Relaxed structures from a DFT study of As on N's site in Si2ON2 (Cmc21)

They can include metastable forms and reference structures, such as a clean host or a free molecule. Learned potentials proposed many of the starting structures, and made any amorphous part.

A periodic cell (AsN63O32Si64, charge +1, atomic moments summing to 0.6 μB), relaxed in r2SCAN:
160
Lattice="-8.8846 0 9.712 8.8846 0 9.712 -8.8846 11.0019 0" pbc="T T T"
N -6.375 7.586 0.732
Si -7.522 9.854 2.209
Si -2.81 1.905 2.44
Si -1.537 4.659 2.431
Si -5.983 7.415 2.404
O -9.044 9.382 2.456
O -4.422 7.107 2.674
As 1.244 0.955 3.002
N -6.417 8.943 3.145
N -1.807 0.651 3.207
N -2.452 3.41 3.197
N -6.939 6.203 3.153
Si -6.012 3.611 4.827
Si -7.324 6.365 4.822
Si -6.048 9.125 4.831
Si -1.634 0.808 4.945
Si -2.89 3.583 4.855
Si -1.586 6.324 4.861
O -4.467 9.443 5.037
O -4.449 3.97 5.072
O -8.895 6.692 5.072
Si 1.397 0.92 5.197
O -0.156 1.192 5.564
N -2.62 2.047 5.597
N -6.372 2.091 5.573
N -6.96 4.85 5.561
N -1.939 4.805 5.61
N -6.399 7.611 5.582
N -2.53 7.567 5.597
N -10.855 10.276 5.622
N -6.972 10.349 5.642
N 2.492 2.132 5.655
Si -6.02 1.952 7.245
Si -7.325 4.713 7.231
Si -2.901 1.922 7.295
Si 2.916 1.961 7.323
Si -1.561 4.669 7.281
Si 1.581 4.688 7.27
Si -11.762 7.405 7.284
Si -6.015 7.446 7.254
Si -2.876 7.419 7.276
Si -10.468 10.158 7.298
Si -7.319 10.172 7.326
Si -1.562 10.163 7.276
O 4.472 1.59 7.544
O 0.014 4.344 7.519
O -8.879 4.353 7.517
O -4.451 7.102 7.514
O -4.468 1.612 7.567
O -8.892 9.853 7.565
N -6.957 0.706 7.985
N -1.976 0.67 8.039
N 1.945 0.712 8.027
N -2.483 3.424 8.034
N -6.363 3.491 7.955
N 2.537 3.473 8.043
N -10.832 6.172 8.039
N -6.962 6.218 7.997
N -1.943 6.182 8.033
N 1.933 6.205 8.015
N -11.383 8.911 8.042
N -6.371 8.947 8.032
N -2.501 8.931 8.03
Si -5.982 3.661 9.607
Si -14.855 9.065 9.636
Si -7.279 0.838 9.656
Si -1.572 0.832 9.703
Si 7.332 0.826 9.709
Si 1.574 0.86 9.709
Si -11.727 3.579 9.722
Si -2.848 3.593 9.704
Si 2.898 3.606 9.718
Si -10.453 6.326 9.708
Si -1.569 6.342 9.708
Si 1.568 6.343 9.689
Si -7.32 6.365 9.672
Si -11.735 9.074 9.714
Si -6.017 9.098 9.705
Si -2.886 9.081 9.697
O -0.001 1.185 9.941
O -4.418 3.968 9.927
O -8.887 6.679 9.941
O 0.002 6.682 9.948
O -13.308 9.416 9.947
O -8.851 1.148 9.965
O 4.472 3.91 9.979
O -4.449 9.419 9.951
N -6.297 2.122 10.326
N -6.932 4.853 10.418
N -6.397 7.593 10.445
N -15.852 10.271 10.352
N -6.946 10.343 10.445
N -2.502 2.075 10.461
N 2.534 2.082 10.453
N 6.435 2.072 10.481
N -10.795 4.815 10.472
N -1.918 4.825 10.462
N 1.951 4.84 10.451
N -11.379 7.563 10.467
N -2.515 7.574 10.464
N -10.808 10.319 10.462
N -1.99 10.341 10.463
Si -5.877 2.14 11.979
Si -2.831 1.921 12.137
Si 2.92 1.93 12.126
Si -7.296 4.742 12.096
Si -1.561 4.681 12.137
Si 1.583 4.682 12.122
Si -11.728 7.416 12.139
Si -6.035 7.449 12.118
Si -2.919 7.4 12.131
Si -1.644 10.084 12.122
Si -10.438 10.169 12.135
Si -7.298 10.2 12.122
O -4.427 1.583 12.378
O 4.498 1.57 12.392
O -8.842 4.307 12.372
O 0.013 4.359 12.39
O -4.483 7.035 12.361
O -8.864 9.863 12.385
N -6.245 3.582 12.837
N -1.935 0.674 12.893
N 1.964 0.707 12.871
N -2.49 3.433 12.892
N 2.536 3.45 12.861
N -10.809 6.167 12.893
N -7.014 6.249 12.862
N -1.957 6.187 12.887
N -11.365 8.929 12.889
N -2.638 8.932 12.898
N -6.357 8.966 12.869
Si 1.578 0.849 14.539
Si -7.342 6.351 14.547
Si -1.562 0.823 14.567
Si -5.985 3.625 14.555
Si -2.844 3.574 14.572
Si -1.578 6.332 14.558
Si -11.77 9.085 14.554
Si -6.032 9.094 14.551
Si -2.925 9.054 14.586
O 0.006 1.169 14.792
O -4.416 3.89 14.845
O -8.905 6.663 14.838
O -4.475 9.415 14.871
N -2.485 2.063 15.324
N -6.941 4.841 15.297
N -1.922 4.817 15.316
N -2.525 7.549 15.319
N -6.398 7.577 15.287
N -10.831 10.315 15.318
N -6.963 10.335 15.288
Si -2.84 1.92 16.999
Si -1.568 4.67 16.993
Si -6.011 7.424 16.953
Si -7.313 10.182 16.96
O -4.45 7.075 17.229
O -8.876 9.83 17.233
N -1.911 0.678 17.748
N -6.349 8.946 17.687
N -2.481 3.426 17.758

A periodic cell (AsN63O32Si64, charge +3, atomic moments summing to 0.6 μB), relaxed in r2SCAN:
160
Lattice="-8.8846 0 9.712 8.8846 0 9.712 -8.8846 11.0019 0" pbc="T T T"
N -6.399 7.58 0.715
Si -7.38 10.018 2.291
Si -2.894 1.946 2.437
Si -1.618 4.689 2.434
Si -6.005 7.418 2.383
O -4.451 7.122 2.673
O -8.915 9.961 2.701
As 0.956 1.73 2.866
N -6.964 6.215 3.137
N -6.388 8.973 3.146
N -1.942 0.719 3.225
N -2.507 3.44 3.203
Si -6.033 3.59 4.809
Si -7.334 6.352 4.809
Si -6.014 9.095 4.838
Si -1.677 0.834 4.929
Si -2.915 3.604 4.87
Si -1.592 6.331 4.868
Si 1.475 0.864 5.021
O -4.479 3.957 5.088
O -8.897 6.682 5.092
O -4.452 9.438 5.069
O -0.101 1.159 5.314
N -6.983 4.83 5.54
N -6.364 2.063 5.557
N -2.586 2.092 5.648
N 2.52 2.062 5.614
N -1.977 4.824 5.632
N -6.387 7.583 5.564
N -2.51 7.579 5.614
N -10.881 10.314 5.632
N -6.976 10.32 5.579
Si -6.022 1.907 7.219
Si -7.353 4.717 7.196
Si -6.012 7.433 7.238
Si -2.922 1.924 7.325
Si 2.89 1.925 7.307
Si 1.527 4.648 7.257
Si -1.618 4.677 7.304
Si -11.777 7.416 7.294
Si -2.882 7.429 7.284
Si -10.481 10.165 7.295
Si -7.33 10.162 7.283
Si -1.578 10.161 7.29
O 4.452 1.598 7.528
O -8.891 4.338 7.519
O -0.046 4.302 7.522
O -4.454 7.086 7.517
O -8.902 9.852 7.52
O -4.483 1.575 7.594
N -6.354 3.481 7.923
N -6.974 0.684 7.973
N -1.959 0.69 8.042
N 1.943 0.678 8.008
N 2.494 3.44 8.015
N -10.842 6.179 8.04
N -6.972 6.205 7.98
N -1.958 6.189 8.047
N 1.897 6.176 7.988
N -11.401 8.927 8.048
N -6.38 8.934 8.006
N -2.508 8.932 8.047
N -2.618 3.464 8.094
Si -7.354 0.793 9.623
Si -6.178 3.618 9.566
Si -7.352 6.393 9.641
Si -14.864 9.058 9.644
Si -1.528 0.797 9.698
Si 1.596 0.824 9.692
Si 7.275 0.833 9.705
Si -11.756 3.586 9.709
Si 2.877 3.587 9.69
Si -10.482 6.337 9.71
Si 1.554 6.322 9.671
Si -1.59 6.351 9.711
Si -11.752 9.082 9.72
Si -6.007 9.084 9.682
Si -2.878 9.086 9.713
Si -2.829 3.544 9.782
O -8.901 1.138 9.916
O 0.028 1.147 9.936
O 4.445 3.916 9.941
O -8.908 6.685 9.946
O -0.014 6.632 9.964
O -13.326 9.433 9.958
O -4.445 9.41 9.953
N -6.425 2.072 10.344
N 2.52 2.068 10.433
O -4.573 3.606 10.37
N -6.995 4.846 10.393
N 1.948 4.828 10.431
N -6.378 7.563 10.426
N -15.838 10.309 10.404
N -6.935 10.313 10.436
N -2.407 2.057 10.486
N 6.393 2.083 10.483
N -10.827 4.822 10.47
N -2.028 4.854 10.491
N -11.403 7.571 10.472
N -2.494 7.589 10.477
N -10.811 10.313 10.471
N -1.966 10.336 10.487
Si -5.348 2.513 11.578
Si 2.862 1.923 12.111
Si -7.376 4.742 12.064
Si -1.56 4.707 12.15
Si 1.578 4.688 12.1
Si -11.758 7.432 12.145
Si -5.995 7.431 12.1
Si -2.87 7.428 12.142
Si -10.415 10.132 12.139
Si -7.3 10.163 12.108
Si -2.67 1.894 12.166
Si -1.655 10.204 12.16
O -4.313 1.582 12.318
O 0.005 4.37 12.333
O 4.432 1.591 12.39
O -8.901 4.365 12.39
O -4.438 7.073 12.362
O -8.855 9.78 12.364
N -6.432 3.311 12.757
N -1.844 0.644 12.919
N 1.924 0.682 12.857
N -2.437 3.424 12.893
N 2.495 3.443 12.851
N -10.846 6.187 12.906
N -6.909 6.16 12.861
N -1.948 6.196 12.907
N -11.384 8.936 12.897
N -6.367 8.924 12.859
N -2.512 8.938 12.913
Si 1.573 0.82 14.532
Si -7.322 6.311 14.541
Si -6.027 9.061 14.537
Si -1.538 0.815 14.603
Si -6.01 3.547 14.551
Si -2.842 3.572 14.559
O -4.447 3.892 14.639
Si -1.584 6.34 14.581
Si -11.757 9.087 14.568
Si -2.903 9.065 14.588
O -8.89 6.625 14.783
O -4.468 9.398 14.813
O 0.02 1.17 14.856
N -2.501 2.063 15.315
N -6.976 4.767 15.265
N -1.96 4.823 15.327
N -6.386 7.541 15.284
N -2.522 7.564 15.334
N -10.826 10.315 15.333
N -6.964 10.301 15.276
Si -7.333 10.155 16.941
Si -2.861 1.92 16.993
Si -1.585 4.672 16.999
Si -6.028 7.403 16.959
O -4.464 7.08 17.245
O -8.891 9.83 17.249
N -1.951 0.673 17.749
N -6.382 8.932 17.702
N -2.493 3.424 17.752

A periodic cell (AsN31O16Si32, charge +2), relaxed in r2SCAN:
80
Lattice="8.8846 -5.5009 0 -8.8846 -5.5009 0 0 -5.5009 -9.712" pbc="T T T"
Si -2.813 -12.924 -9.668
Si -1.505 -10.195 -9.692
Si 7.26 -10.206 -9.702
O -0.034 -15.467 -9.562
Si -2.872 -7.495 -9.615
O -4.383 -12.567 -9.463
O 0.053 -9.806 -9.489
O 4.323 -12.948 -9.086
N 2.412 -14.428 -9.05
N -6.92 -11.71 -9.044
N 1.963 -11.643 -9.017
N 2.604 -8.928 -8.995
N -2.435 -14.431 -8.898
N -1.863 -11.697 -8.912
N 6.781 -11.662 -8.876
N -2.388 -8.956 -8.886
Si -5.398 -8.496 -7.8
Si 1.436 -6.445 -7.436
Si 1.624 -11.757 -7.33
Si 2.964 -9.037 -7.31
Si -1.59 -6.429 -7.256
Si -1.494 -11.859 -7.241
Si -2.731 -9.15 -7.225
Si 6.11 -9.074 -7.236
O -0.078 -7.017 -7.218
O -4.36 -9.489 -7.13
O 0.093 -12.149 -7.008
O 4.537 -9.42 -6.977
As -8.188 -9.684 -6.837
N 2.654 -13.027 -6.655
N 1.995 -10.267 -6.571
N 2.531 -7.493 -6.59
N -2.403 -13.098 -6.465
N -1.874 -10.373 -6.457
N -2.555 -7.6 -6.476
N -1.669 -4.823 -6.46
Si 1.595 -10.16 -4.893
Si -5.992 -7.432 -4.903
Si 2.86 -7.367 -4.9
Si -1.534 -10.219 -4.778
Si -2.877 -7.476 -4.79
Si 5.993 -7.422 -4.818
O 4.428 -7.026 -4.652
Si -1.611 -4.69 -4.671
Si 1.378 -4.575 -4.676
O 0.032 -9.855 -4.585
O -4.442 -7.131 -4.583
N 1.928 -11.705 -4.177
N 2.526 -8.906 -4.161
N 1.886 -6.148 -4.161
N -2.481 -8.976 -4.061
N 6.264 -8.956 -4.055
N -6.388 -8.915 -4.13
O -0.13 -4.348 -4.081
N -1.941 -11.726 -4.041
N -1.981 -6.229 -4.043
Si 2.857 -9.092 -2.491
Si -7.344 -6.348 -2.487
Si 1.551 -6.287 -2.48
Si 2.898 -3.555 -2.456
Si -2.862 -9.107 -2.393
Si -1.569 -6.362 -2.374
Si 7.282 -6.377 -2.37
Si -2.932 -3.617 -2.361
O -0.02 -12.212 -2.164
O -4.438 -9.404 -2.178
O 4.391 -9.45 -2.111
O 0.013 -6.664 -2.147
N 1.892 -10.312 -1.76
N 2.547 -7.524 -1.779
N -6.354 -7.545 -1.723
N 1.956 -4.794 -1.719
N -2.002 -10.377 -1.636
N -2.456 -7.618 -1.621
N 6.29 -7.588 -1.586
N -1.968 -4.845 -1.628
Si 2.718 -7.412 -0.128
Si -7.34 -4.728 -0.085
Si 2.949 -1.915 -0.06
Si 1.616 -4.612 -0.048

A periodic cell (AsN31O16Si32, charge +2), relaxed in r2SCAN:
80
Lattice="8.8846 -5.5009 0 -8.8846 -5.5009 0 0 -5.5009 -9.712" pbc="T T T"
Si -2.836 -12.961 -9.666
Si -1.57 -10.198 -9.695
Si 7.364 -10.181 -9.696
Si -2.816 -7.415 -9.674
O 0.07 -15.35 -9.527
O -4.414 -12.662 -9.404
O 4.489 -12.554 -9.444
O 0.006 -9.885 -9.436
N 2.67 -14.475 -9.164
N -6.897 -11.703 -9.043
N 1.965 -11.735 -8.998
N 2.504 -8.965 -8.978
N -2.42 -14.454 -8.895
N -1.947 -11.694 -8.92
N 7.005 -11.683 -8.898
N -2.463 -8.934 -8.93
Si -5.81 -9.078 -7.543
Si 1.542 -11.843 -7.352
Si 1.612 -6.45 -7.433
Si -1.585 -11.852 -7.255
Si -2.752 -9.097 -7.263
Si 2.91 -9.125 -7.317
Si 6.037 -9.078 -7.236
Si -1.576 -6.287 -7.222
O 0.001 -12.194 -7.035
O -4.364 -9.437 -7.016
O 4.466 -9.436 -7.041
O 0.078 -6.378 -6.966
As -7.988 -9.436 -6.738
N 1.984 -10.382 -6.562
N -6.523 -7.777 -6.585
N 2.513 -7.572 -6.566
N -2.507 -13.075 -6.482
N -1.899 -10.346 -6.492
N -2.38 -7.601 -6.491
N 6.948 -10.307 -6.416
Si 1.598 -10.22 -4.879
Si -6.044 -7.528 -4.862
Si 2.844 -7.412 -4.862
Si -1.543 -10.208 -4.814
Si -2.87 -7.488 -4.837
Si 5.961 -7.403 -4.816
O -4.475 -7.219 -4.824
Si -1.72 -4.692 -4.7
O 0.037 -9.882 -4.607
O 4.392 -6.998 -4.629
Si 1.332 -4.633 -4.599
N 1.945 -11.758 -4.159
N 2.543 -8.963 -4.163
N -1.937 -11.712 -4.068
N -6.414 -8.988 -4.053
N -2.485 -8.974 -4.067
N 6.237 -8.924 -4.054
N 1.835 -6.211 -4.141
O -0.204 -4.405 -4.123
N -2.083 -6.22 -4.024
Si 2.886 -9.101 -2.482
Si -7.302 -6.389 -2.474
Si -2.849 -9.129 -2.391
Si -1.618 -6.365 -2.377
Si 1.514 -6.369 -2.441
Si 7.336 -6.367 -2.402
Si -2.901 -3.584 -2.362
Si 2.905 -3.636 -2.396
O 0.024 -12.223 -2.185
O -4.422 -9.484 -2.162
O -0.041 -6.705 -2.158
O 4.422 -9.418 -2.099
N 1.944 -10.357 -1.779
N 2.52 -7.57 -1.757
N -6.336 -7.599 -1.702
N 1.927 -4.86 -1.688
N -1.912 -10.358 -1.64
N -2.51 -7.622 -1.623
N 6.409 -7.586 -1.627
N -1.974 -4.845 -1.636
Si 2.948 -7.393 -0.114
Si -7.265 -4.689 -0.124
Si 1.563 -4.703 -0.02
Si 2.933 -1.98 -0.046

A periodic cell (AsN63O32Si64, charge +2), relaxed in r2SCAN:
160
Lattice="-8.8846 0 9.712 8.8846 0 9.712 -8.8846 11.0019 0" pbc="T T T"
N -6.384 7.595 0.715
Si -7.32 10.041 2.246
Si -2.881 1.948 2.439
Si -1.61 4.695 2.421
Si -5.995 7.426 2.383
O -4.44 7.125 2.66
O -8.848 10.101 2.708
As 0.898 1.604 2.972
N -6.956 6.224 3.139
N -6.38 8.986 3.142
N -2.512 3.451 3.19
N -1.948 0.719 3.251
Si -6.027 3.599 4.806
Si -1.578 6.342 4.848
Si -7.333 6.351 4.814
Si -6.035 9.117 4.85
Si -2.916 3.615 4.859
Si -1.697 0.831 4.965
Si 1.365 0.896 5.117
O -4.476 3.99 5.077
O -8.902 6.673 5.084
O -4.464 9.446 5.068
N -6.36 2.067 5.538
N -6.981 4.831 5.541
O -0.183 1.131 5.551
N -2.63 2.093 5.619
N -1.949 4.83 5.602
N -6.397 7.594 5.567
N -2.501 7.588 5.601
N -10.906 10.299 5.636
N -7.006 10.331 5.595
N 2.48 2.059 5.668
Si -6.014 1.933 7.207
Si -7.342 4.693 7.209
Si -6.01 7.426 7.243
Si -2.908 1.939 7.306
Si 2.892 1.917 7.335
Si -1.573 4.679 7.272
Si 1.565 4.658 7.266
Si -11.762 7.414 7.28
Si -2.867 7.431 7.276
Si -10.481 10.167 7.295
Si -7.337 10.153 7.3
Si -1.57 10.171 7.27
O 4.458 1.581 7.539
O -8.898 4.342 7.494
O -0.003 4.333 7.51
O -4.443 7.099 7.501
O -8.907 9.833 7.543
O -4.471 1.604 7.569
N -6.959 0.682 7.927
N -6.373 3.467 7.93
N -1.974 0.684 8.034
N 1.933 0.673 8.028
N -2.504 3.447 8.035
N 2.514 3.442 8.034
N -10.831 6.179 8.03
N -6.955 6.189 7.984
N -1.932 6.193 8.024
N 1.935 6.181 7.995
N -11.396 8.921 8.039
N -6.372 8.93 8.012
N -2.498 8.942 8.037
Si -7.3 0.841 9.576
Si -5.966 3.634 9.571
Si -14.853 9.061 9.618
Si -1.572 0.83 9.694
Si 1.564 0.822 9.704
Si 7.325 0.845 9.696
Si -11.749 3.58 9.71
Si -2.844 3.605 9.704
Si 2.876 3.585 9.708
Si -10.458 6.333 9.7
Si -7.316 6.335 9.656
Si -1.556 6.347 9.693
Si 1.574 6.335 9.671
Si -11.74 9.082 9.707
Si -5.999 9.075 9.689
Si -2.859 9.093 9.709
O -8.852 1.176 9.883
O -0.004 1.157 9.946
O -4.423 3.959 9.949
O -8.88 6.645 9.946
O 0.014 6.685 9.941
O -13.317 9.426 9.943
O 4.449 3.889 9.967
O -4.432 9.416 9.957
N -6.246 2.058 10.244
N -2.494 2.082 10.449
N 2.5 2.067 10.439
N -6.947 4.791 10.397
N 1.951 4.838 10.439
N -6.359 7.544 10.422
N -15.816 10.325 10.357
N -6.947 10.304 10.435
N 6.425 2.079 10.485
N -10.833 4.828 10.46
N -1.918 4.837 10.454
N -11.377 7.576 10.462
N -2.476 7.586 10.457
N -10.828 10.329 10.46
N -1.921 10.341 10.482
Si -5.828 1.947 11.863
Si -7.357 4.687 12.049
Si -2.782 1.92 12.123
Si 2.866 1.922 12.111
Si -1.551 4.687 12.125
Si 1.578 4.692 12.108
Si -11.746 7.442 12.132
Si -5.987 7.405 12.094
Si -2.843 7.427 12.123
Si -10.443 10.167 12.128
Si -7.316 10.156 12.105
Si -1.622 10.228 12.163
O -4.39 1.539 12.372
O 4.44 1.59 12.366
O -8.904 4.367 12.365
O 0.015 4.36 12.373
O -4.416 7.117 12.368
O -8.881 9.82 12.366
N 1.935 0.673 12.849
N -6.535 3.251 12.836
N 2.509 3.447 12.846
N -6.402 8.897 12.846
N -1.902 0.68 12.887
N -2.474 3.431 12.869
N -6.877 6.113 12.856
N -10.839 6.197 12.889
N -1.937 6.184 12.885
N -2.442 8.931 12.901
N -11.395 8.951 12.885
Si 1.574 0.822 14.52
Si -2.867 3.57 14.537
Si -7.307 6.298 14.527
Si -6.032 9.052 14.513
Si -1.557 0.832 14.567
Si -6.044 3.522 14.575
O -4.476 3.856 14.641
Si -1.587 6.325 14.561
Si -11.767 9.096 14.557
Si -2.893 9.054 14.568
O -4.465 9.382 14.747
O 0.011 1.163 14.813
O -8.875 6.636 14.757
N -2.507 2.07 15.31
N -6.961 4.777 15.282
N -1.983 4.818 15.315
N -6.379 7.535 15.272
N -2.517 7.555 15.316
N -10.836 10.33 15.315
N -6.959 10.296 15.253
Si -6.011 7.404 16.943
Si -7.323 10.157 16.918
Si -2.859 1.918 16.989
Si -1.588 4.669 16.986
O -4.449 7.077 17.226
O -8.883 9.831 17.218
N -1.931 0.68 17.743
N -2.502 3.426 17.749
N -6.37 8.931 17.678

A periodic cell (AsN31O16Si32, charge -3, atomic moments summing to 0.5 μB), relaxed in r2SCAN:
80
Lattice="8.8846 -5.5009 0 -8.8846 -5.5009 0 0 -5.5009 -9.712" pbc="T T T"
O -0.024 -15.305 -9.681
Si 2.92 -12.938 -9.677
Si 1.599 -10.167 -9.668
Si 2.805 -7.362 -9.66
O -4.457 -12.623 -9.492
O 4.508 -12.627 -9.486
O -0.001 -9.934 -9.472
N 2.505 -14.427 -8.983
N -1.933 -11.77 -8.962
N 6.999 -11.757 -9
N -2.489 -9.016 -8.974
N 6.341 -9.02 -8.982
N 2.038 -11.658 -8.926
N -7.002 -11.633 -8.935
N 2.422 -8.871 -8.917
Si -1.533 -11.901 -7.293
Si 1.682 -11.814 -7.253
Si -6.113 -9.279 -7.254
Si -2.896 -9.169 -7.295
Si 5.974 -9.18 -7.288
Si -1.579 -6.425 -7.289
Si 2.796 -8.939 -7.244
O 0.068 -12.027 -7.062
O -4.452 -9.478 -7.073
O 4.373 -9.263 -7.071
O -0.015 -6.799 -7.083
Si 1.524 -5.959 -7.092
N -2.449 -13.154 -6.555
N 2.645 -13.04 -6.55
N 6.632 -10.544 -6.516
N -1.961 -10.408 -6.535
N 1.974 -10.273 -6.508
N -2.488 -7.693 -6.542
N 2.47 -7.443 -6.481
As 0.245 -3.859 -6.493
Si -1.563 -10.231 -4.876
Si -5.97 -7.461 -4.865
Si -2.832 -7.458 -4.876
Si 6.067 -7.517 -4.881
Si -1.335 -4.68 -4.887
Si 1.605 -10.167 -4.844
Si 2.899 -7.385 -4.839
Si 1.432 -4.697 -4.728
O 0.01 -9.894 -4.613
O 4.506 -7.175 -4.614
O -4.397 -7.144 -4.554
N -1.908 -11.752 -4.129
N 2 -11.684 -4.107
N -2.491 -8.999 -4.117
N 6.456 -9.001 -4.12
N -6.378 -8.93 -4.06
N 2.502 -8.915 -4.087
N -1.859 -6.264 -4.138
N 2.083 -6.177 -3.98
O 0.02 -4.612 -3.797
Si -1.488 -6.38 -2.469
Si 7.328 -6.381 -2.455
Si -2.812 -3.65 -2.468
Si -2.864 -9.115 -2.448
Si 2.905 -9.063 -2.423
Si -7.273 -6.319 -2.437
Si 1.612 -6.325 -2.37
Si 2.87 -3.567 -2.4
O 0.028 -12.129 -2.216
O -4.436 -9.386 -2.16
O 4.482 -9.412 -2.224
O 0.056 -6.749 -2.078
N -2.002 -10.399 -1.701
N 1.994 -10.318 -1.691
N 6.456 -7.65 -1.689
N -2.454 -7.622 -1.686
N -1.956 -4.91 -1.671
N -6.397 -7.559 -1.642
N 2.558 -7.57 -1.636
N 1.993 -4.818 -1.605
Si -2.887 -7.49 -0.016
Si -1.57 -4.76 -0.011
Si -7.313 -4.653 -0.015
Si 7.303 -4.731 -0.035
Si -2.817 -1.994 -0.018

A periodic cell (AsN31O16Si32, charge -3, atomic moments summing to 0.5 μB), relaxed in r2SCAN:
80
Lattice="8.8846 -5.5009 0 -8.8846 -5.5009 0 0 -5.5009 -9.712" pbc="T T T"
Si -2.878 -12.975 -9.673
Si -1.569 -10.212 -9.675
Si -7.248 -10.136 -9.691
Si -2.803 -7.427 -9.691
Si 2.829 -7.384 -9.691
O -4.447 -12.609 -9.478
O 4.523 -12.507 -9.532
O 0.003 -9.882 -9.446
N 2.668 -14.419 -9.042
N 1.998 -11.661 -8.968
N 2.499 -8.913 -8.96
N -2.497 -14.488 -8.939
N -6.962 -11.652 -8.909
N -1.93 -11.733 -8.923
N 7.016 -11.697 -8.925
N -2.493 -8.958 -8.936
Si -1.525 -11.849 -7.251
Si 1.666 -11.76 -7.283
Si -2.941 -9.128 -7.265
Si 2.902 -8.985 -7.279
As -8.525 -9.358 -7.188
Si -6.156 -9.12 -7.227
Si 6.093 -9.142 -7.244
Si -1.546 -6.427 -7.233
O -4.491 -9.439 -7.062
O 4.482 -9.331 -7.068
Si 1.437 -6.136 -7.126
O 0.065 -11.906 -6.982
O -0.045 -7 -7.044
N 2.652 -12.932 -6.567
N -2.391 -13.129 -6.493
N -2.006 -10.365 -6.502
N 2.013 -10.246 -6.527
N -2.562 -7.633 -6.498
N 2.54 -7.503 -6.534
N -2.09 -4.982 -6.399
Si 1.502 -4.724 -5.2
Si -1.565 -10.198 -4.852
Si 1.606 -10.128 -4.869
Si -6.047 -7.431 -4.876
Si 2.905 -7.375 -4.876
Si -2.922 -7.482 -4.827
Si 6.074 -7.477 -4.837
Si -1.569 -4.788 -4.767
O 0.008 -9.835 -4.645
O 4.512 -7.152 -4.61
O -4.473 -7.172 -4.508
O -0.026 -4.618 -4.352
N -6.533 -8.903 -4.155
N -1.9 -11.72 -4.09
N 1.963 -11.639 -4.114
N -2.505 -8.99 -4.074
N 6.441 -8.973 -4.062
N 2.52 -8.899 -4.094
N 2.058 -6.138 -4.096
N -2.025 -6.271 -4.021
Si 1.595 -6.294 -2.481
Si 2.769 -3.559 -2.508
Si -2.933 -9.127 -2.413
Si 2.913 -9.036 -2.425
Si -1.559 -6.406 -2.39
Si -7.262 -6.273 -2.435
Si 7.332 -6.334 -2.414
Si -2.806 -3.607 -2.398
O -4.523 -9.378 -2.256
O 0.033 -12.041 -2.189
O 4.497 -9.336 -2.187
O 0.025 -6.704 -2.197
N 2.089 -10.323 -1.667
N -6.42 -7.56 -1.67
N 2.539 -7.52 -1.689
N 1.903 -4.793 -1.677
N -2.085 -10.398 -1.643
N -2.482 -7.645 -1.625
N 6.513 -7.628 -1.636
N -1.949 -4.89 -1.63
O 0.033 -9.807 -0.204
Si 2.944 -7.402 -0.018
Si 1.593 -4.66 -0.002
Si 7.354 -4.686 -0.004

A periodic cell (AsN31O16Si32, charge +3, atomic moments summing to 0.6 μB), relaxed in r2SCAN:
80
Lattice="8.8846 -5.5009 0 -8.8846 -5.5009 0 0 -5.5009 -9.712" pbc="T T T"
Si -2.813 -12.919 -9.696
Si -1.501 -10.203 -9.71
Si 7.221 -10.218 -9.704
Si -2.887 -7.522 -9.639
O -0.058 -15.528 -9.46
O -4.381 -12.551 -9.475
O 0.053 -9.798 -9.495
O 4.273 -13.036 -9.089
N -6.909 -11.721 -9.013
N 1.948 -11.641 -9.001
N 2.592 -8.933 -8.994
N -2.471 -14.431 -8.926
N 2.297 -14.447 -8.931
N -1.852 -11.706 -8.932
N 6.729 -11.676 -8.901
N -2.396 -8.971 -8.905
Si -5.374 -8.513 -7.778
Si 1.473 -6.494 -7.416
Si -1.509 -11.864 -7.256
Si 1.601 -11.751 -7.319
Si 2.939 -9.063 -7.314
Si 6.055 -9.068 -7.262
Si -1.649 -6.381 -7.274
Si -2.711 -9.158 -7.237
O -0.079 -6.828 -7.167
O -4.343 -9.512 -7.122
O 0.079 -12.182 -7.006
As -8.113 -9.433 -6.981
O 4.493 -9.416 -6.986
N 2.626 -13.053 -6.641
N 1.971 -10.278 -6.557
N 2.519 -7.529 -6.565
N -2.43 -13.094 -6.49
N -1.85 -10.374 -6.468
N -2.538 -7.61 -6.496
N -1.822 -4.818 -6.51
Si 1.585 -10.177 -4.874
Si -5.967 -7.422 -4.884
Si 2.891 -7.422 -4.882
Si -1.531 -10.219 -4.785
Si -2.852 -7.468 -4.809
Si 6.015 -7.429 -4.83
Si -1.626 -4.69 -4.775
Si 1.523 -4.635 -4.73
O 0.031 -9.856 -4.563
O -4.418 -7.092 -4.612
O 4.445 -7.061 -4.641
O -0.05 -4.313 -4.458
N 1.924 -11.724 -4.161
N 1.927 -6.187 -4.158
N -1.932 -11.727 -4.051
N -2.483 -8.972 -4.077
N 6.317 -8.957 -4.064
N -6.33 -8.935 -4.141
N 2.533 -8.94 -4.14
N -1.934 -6.216 -4.079
Si 2.867 -9.124 -2.473
Si -7.353 -6.376 -2.475
Si 1.564 -6.312 -2.472
Si -2.848 -9.102 -2.406
Si -1.561 -6.355 -2.403
Si 7.282 -6.382 -2.379
Si -2.917 -3.626 -2.385
Si 2.921 -3.577 -2.448
O -4.419 -9.419 -2.162
O 0.021 -6.662 -2.173
O -0.025 -1.236 -2.152
O -4.48 -3.976 -2.118
N -1.964 -10.365 -1.652
N 1.885 -10.334 -1.732
N -6.354 -7.566 -1.717
N -2.456 -7.603 -1.65
N 2.523 -7.568 -1.742
N -1.937 -4.839 -1.653
N 1.964 -4.812 -1.725
N 6.271 -7.59 -1.607
Si 2.659 -7.431 -0.092
Si -7.371 -4.768 -0.075
Si 1.608 -4.613 -0.055
Si 2.963 -1.929 -0.058
